Relaxed structures: NbSb2

Films of NbSb2 with (010) faces were cut to different thicknesses. Each has the bulk's composition, and bare surfaces. The in-plane lattice was held at the bulk's, and all atoms relaxed.

The (010) surface of NbSb2 (C2/m), 3.6 Å film, relaxed in PBEsol (Quantum ESPRESSO):
12
Lattice="9.4125 -0.0026 0 -2.8142 7.8204 0 0 0 14.8069" pbc="T T F"
Sb 5.659 1.181 5.819
Sb 0.939 6.637 5.819
Sb 0.351 2.117 6.832
Sb 6.247 5.701 6.832
Nb 7.694 0.578 7.43
Nb 5.018 3.329 7.377
Nb 1.58 4.489 7.377
Nb -1.095 7.24 7.43
Sb 2.948 1.792 7.975
Sb 3.65 6.026 7.975
Sb 7.053 2.725 8.988
Sb -0.454 5.093 8.988

The (010) surface of NbSb2 (C2/m), 5.4 Å film, relaxed in PBEsol (Quantum ESPRESSO):
18
Lattice="9.4125 -0.0026 0 -2.8142 7.8204 0 0 0 16.6137" pbc="T T F"
Sb 5.743 1.101 6.23
Sb 0.855 6.717 6.23
Sb 0.352 1.663 6.721
Sb 6.246 6.155 6.721
Nb 4.697 3.72 7.018
Nb 1.901 4.098 7.018
Nb 7.814 0.413 8.307
Sb 3.245 1.752 8.307
Sb 7.007 2.977 8.307
Sb -0.409 4.841 8.307
Sb 3.353 6.065 8.307
Nb -1.216 7.405 8.307
Nb 4.697 3.72 9.596
Nb 1.901 4.098 9.596
Sb 0.352 1.663 9.892
Sb 6.246 6.155 9.892
Sb 5.743 1.101 10.384
Sb 0.855 6.717 10.384

The (010) surface of NbSb2 (C2/m), 7.2 Å film, relaxed in PBEsol (Quantum ESPRESSO):
24
Lattice="9.4125 -0.0026 0 -2.8142 7.8204 0 0 0 18.4206" pbc="T T F"
Sb 5.759 1.019 6.375
Sb 0.839 6.798 6.375
Sb 0.418 1.811 6.556
Sb 6.18 6.006 6.556
Nb 4.759 3.642 6.712
Nb 1.84 4.175 6.712
Nb 7.921 0.329 8.236
Nb -1.323 7.489 8.236
Sb 6.881 3.057 8.335
Sb -0.283 4.761 8.335
Sb 3.002 2.197 8.355
Sb 3.597 5.621 8.355
Sb 5.831 0.849 10.085
Sb 0.298 1.712 10.065
Sb 6.301 6.106 10.065
Sb 0.768 6.969 10.085
Nb 4.791 3.577 10.185
Nb 1.808 4.241 10.185
Nb 7.953 0.264 11.709
Nb -1.355 7.554 11.709
Sb 2.881 2.098 11.865
Sb 3.718 5.72 11.865
Sb 6.952 2.887 12.045
Sb -0.354 4.931 12.045
